Crystal record: TaVMoWO11 (R3m)

This crystal was modelled from TaNbMo2O11 (R3m; itself made from Ta2Mo2O11 by substitution) by replacing Nb by V, then replacing 50% of the Mo by W in an ordered pattern.

Method
PBE+D3(BJ): plane-wave DFT (VASP), gave the structure
HSE06: hybrid DFT (VASP), at the PBE+D3(BJ) geometry
PET-MAD-S 1.6+D3(BJ): machine-learned potential, relaxed for itself

Computing times, on virtual CPUs of a shared server
Method | k-points | One run
PBE+D3(BJ) (VASP) | 5×5×5 | 3.6 min on 4 CPUs
r2SCAN+rVV10 (VASP) | 5×5×5 | 16 min on 2 CPUs
HSE06 (VASP) | 3×3×3 | 11 min on 12 CPUs
PET-MAD-S 1.6+D3(BJ) | n/a | under 1 s on 1 CPU
One run is the wall time to compute the 15-atom cell from scratch, at fixed geometry with those k-points, plus any analysis of its bands, orbitals and charges, which differs between methods.

Spin-orbit coupling is left out of the properties listed below, though the crystal holds W.

Structure
{"space_group": "R3m (No. 160, hexagonal axes)", "abc_angstrom": [5.561, 5.561, 25.118], "angles": [90, 90, 120], "sites": [["O", "9b", 0.013, 0.5065, 0.2443], ["O", "9b", 0.1765, 0.3529, 0.0878], ["O", "3a", 0, 0, 0.1819], ["O", "3a", 0, 0, 0.817], ["O", "9b", 0.0129, 0.5064, 0.0021], ["V", "3a", 0, 0, 0.3717], ["W", "3a", 0, 0, 0.112], ["Mo", "3a", 0, 0, 0.8851], ["Ta", "3a", 0, 0, 0.6298]]}

Properties
Property | Method and value
Band gap (eV) | PBE+D3(BJ) gives 1.34, HSE06 gives 2.46
Formation energy (eV/atom) | PBE+D3(BJ) gives −2.229
Volume per atom (Å³) | PBE+D3(BJ) gives 14.95, PET-MAD-S 1.6+D3(BJ) gives 14.54
Harmonic-mean electron mass (m_e) | PBE+D3(BJ) gives 0.824

In PBE+D3(BJ) the gap is direct; the valence edge is mainly O p; the conduction edge is mainly V d.

Stability
At 0 K, PET-MAD-S 1.6+D3(BJ) finds it unstable, with imaginary vibration at the zone centre (down to 95i cm⁻¹).